Relaxed structures: TiNbP2

Films of TiNbP2 with (100) faces were cut to different thicknesses. Each has the bulk's composition, and bare surfaces. Indices refer to the conventional cell of the ordered crystal (Imm2). On the tetragonal axes of the simpler crystal in which Ti and Nb aren't told apart, (100) is of the type {100}. The in-plane lattice was held at the bulk's, and all atoms relaxed.

The (100) surface of TiNbP2 (Imm2), 5.0 Å film, relaxed in PBE (Quantum ESPRESSO):
12
Lattice="11.4712 0 0 0 3.3191 0 0 0 16.3143" pbc="T T F"
P 6.961 1.66 6.447
Ti 8.757 0 6.48
Nb 11.183 1.66 6.557
P 3.896 0 7.023
P 0.621 0 8.157
Nb 6.13 0 8.157
Ti 2.544 1.66 8.157
P 9.385 1.66 8.157
P 3.896 0 9.291
Ti 8.757 0 9.834
Nb 11.183 1.66 9.757
P 6.961 1.66 9.867

The (100) surface of TiNbP2 (Imm2), 6.6 Å film, relaxed in PBE (Quantum ESPRESSO):
16
Lattice="11.4712 0 0 0 3.3191 0 0 0 17.9715" pbc="T T F"
P 3.863 0 6.439
P 7.002 1.66 6.577
Ti 8.772 0 6.681
Nb 11.194 1.66 6.706
Ti 2.804 1.66 7.945
Nb 5.742 0 7.961
P 0.847 0 8.154
P 9.47 1.66 8.371
P 3.734 0 9.601
P 6.583 1.66 9.818
Ti 8.539 0 10.027
Nb 0.006 1.66 10.011
Nb 5.458 0 11.266
Ti 3.036 1.66 11.29
P 1.266 0 11.395
P 9.599 1.66 11.533

The (100) surface of TiNbP2 (Imm2), 8.3 Å film, relaxed in PBE (Quantum ESPRESSO):
20
Lattice="11.4712 0 0 0 3.3191 0 0 0 19.6286" pbc="T T F"
P 3.835 0 6.535
Ti 8.777 0 6.548
P 6.979 1.66 6.593
Nb 11.22 1.66 6.607
Nb 5.719 0 8.017
P 0.913 0 8.106
Ti 2.885 1.66 8.132
P 9.47 1.66 8.229
P 3.815 0 9.814
Ti 8.498 0 9.814
P 6.606 1.66 9.814
Nb 11.456 1.66 9.814
P 9.47 1.66 11.4
P 0.913 0 11.523
Ti 2.885 1.66 11.497
Nb 5.719 0 11.611
P 6.979 1.66 13.035
Nb 11.22 1.66 13.021
P 3.835 0 13.094
Ti 8.777 0 13.081

The (100) surface of TiNbP2 (Imm2), 9.9 Å film, relaxed in PBE (Quantum ESPRESSO):
24
Lattice="11.4712 0 0 0 3.3191 0 0 0 21.2858" pbc="T T F"
P 3.876 0 6.499
Ti 8.779 0 6.596
P 6.991 1.66 6.551
Nb 11.203 1.66 6.642
Nb 5.756 0 7.993
Ti 2.843 1.66 8.048
P 0.884 0 8.138
P 9.46 1.66 8.282
P 3.8 0 9.711
P 6.684 1.66 9.796
Ti 8.581 0 9.942
Nb 11.418 1.66 9.87
Ti 2.846 1.66 11.344
Nb 5.682 0 11.415
P 0.948 0 11.49
P 9.536 1.66 11.574
P 3.724 0 13.004
P 6.62 1.66 13.148
Ti 8.578 0 13.237
Nb 0.02 1.66 13.292
Nb 5.468 0 14.644
P 1.256 0 14.735
Ti 3.044 1.66 14.69
P 9.612 1.66 14.786
